Relaxed structures: Zn8Se3Te5

One point defect at a time was put into Zn8Se3Te5: Se-on-Te antisite (site 3 of 5); Te vacancy (site 5 of 5). The perfect cell has 32 atoms. Its lattice was held, and the atoms relaxed.

Zn8Se3Te5 (Cm), relaxed in PBEsol:
{"group": "Cm", "cell": {"a": 28.335, "b": 4.172, "c": 7.219, "beta": 104.76}, "sites": [["Se", "2a", 0.3479, 0, 0.016], ["Se", "2a", 0.4671, 0.5, 0.2974], ["Se", "2a", 0.4674, 0, 0.8027], ["Te", "2a", 0.0888, 0, 0.7565], ["Te", "2a", 0.0906, 0.5, 0.2562], ["Te", "2a", 0.2193, 0, 0.5568], ["Te", "2a", 0.2208, 0.5, 0.0495], ["Te", "2a", 0.3466, 0.5, 0.513], ["Zn", "2a", 0.1241, 0, 0.4599], ["Zn", "2a", 0.125, 0.5, 0.9553], ["Zn", "2a", 0.2516, 0.5, 0.418], ["Zn", "2a", 0.2581, 0, 0.9247], ["Zn", "2a", 0.3775, 0.5, 0.1988], ["Zn", "2a", 0.3781, 0, 0.7252], ["Zn", "2a", 0.4925, 0.5, 0.6589], ["Zn", "2a", 0.4947, 0, 0.1609]]}

A neutral Se-on-Te antisite (site 3 of 5) in Zn8Se3Te5 (Cm), 32-atom cell, relaxed in PBEsol:
32
Lattice="-1.8324 -4.1721 6.9828 1.8324 -4.1721 -6.9828 14.1676 2.086 -0.014" pbc="T T T"
Zn 12.191 -2.075 -5.61
Se 14.559 -2.07 -4.918
Zn 8.228 -2.09 -4.068
Zn 4.465 -4.081 -3.843
Te 10.741 -2.094 -3.406
Te 6.994 -4.155 -3.121
Zn 14.588 -2.08 -2.389
Zn 11.239 -4.178 -1.908
Zn 11.207 0.005 -1.928
Te 2.97 -4.176 -1.706
Se 13.636 -4.173 -1.362
Se 13.597 0.002 -1.39
Zn 7.422 -4.179 -0.546
Zn 7.432 0.007 -0.54
Zn 3.614 -2.086 -0.318
Zn 3.538 -6.259 -0.229
Se 9.812 -4.175 0.096
Se 9.822 0.003 0.106
Te 6.126 -6.259 0.346
Te 6.16 -2.085 0.34
Zn 13.843 -4.17 1.143
Zn 13.729 -0.002 1.109
Zn 10.342 -2.097 1.377
Se 2.099 -6.256 1.789
Te 2.102 -2.088 1.792
Se 12.715 -2.102 2.064
Zn 6.342 -2.083 2.916
Zn 2.642 -4.263 3.143
Te 8.874 -2.079 3.572
Te 5.173 -4.189 3.865
Zn 12.758 -2.092 4.592
Te 1.14 -4.169 5.275

A neutral Te vacancy (site 5 of 5) in Zn8Se3Te5 (Cm), 32-atom cell, relaxed in PBEsol:
31
Lattice="-1.8324 -4.1721 6.9828 1.8324 -4.1721 -6.9828 14.1676 2.086 -0.014" pbc="T T T"
Se 14.543 -2.088 -5.012
Zn 4.572 -4.132 -3.791
Zn 9.002 -2.093 -3.358
Te 7.133 -4.095 -3.056
Zn 14.614 -2.101 -2.389
Zn 10.904 -3.751 -2.139
Zn 10.945 -0.377 -2.115
Te 3.019 -4.217 -1.699
Se 13.4 -4.1 -1.536
Se 13.448 -0.069 -1.519
Zn 7.306 -4.262 -0.473
Zn 7.314 0.089 -0.472
Zn 3.595 -2.084 -0.328
Zn 3.764 -6.263 -0.198
Se 9.752 -4.112 0.063
Se 9.757 -0.063 0.065
Te 6.122 -2.085 0.374
Te 6.267 -6.261 0.772
Zn 10.619 -6.258 0.791
Zn 13.68 -4.138 0.974
Zn 13.733 -0.031 1.004
Zn 10.296 -2.089 1.456
Te 2.05 -6.248 1.764
Te 2.11 -2.097 1.808
Se 12.679 -2.082 2.023
Zn 6.322 -2.099 2.956
Zn 2.705 -4.214 3.242
Te 8.844 -2.088 3.636
Te 5.288 -4.267 3.933
Zn 12.669 -2.071 4.55
Te 1.104 -4.128 5.31
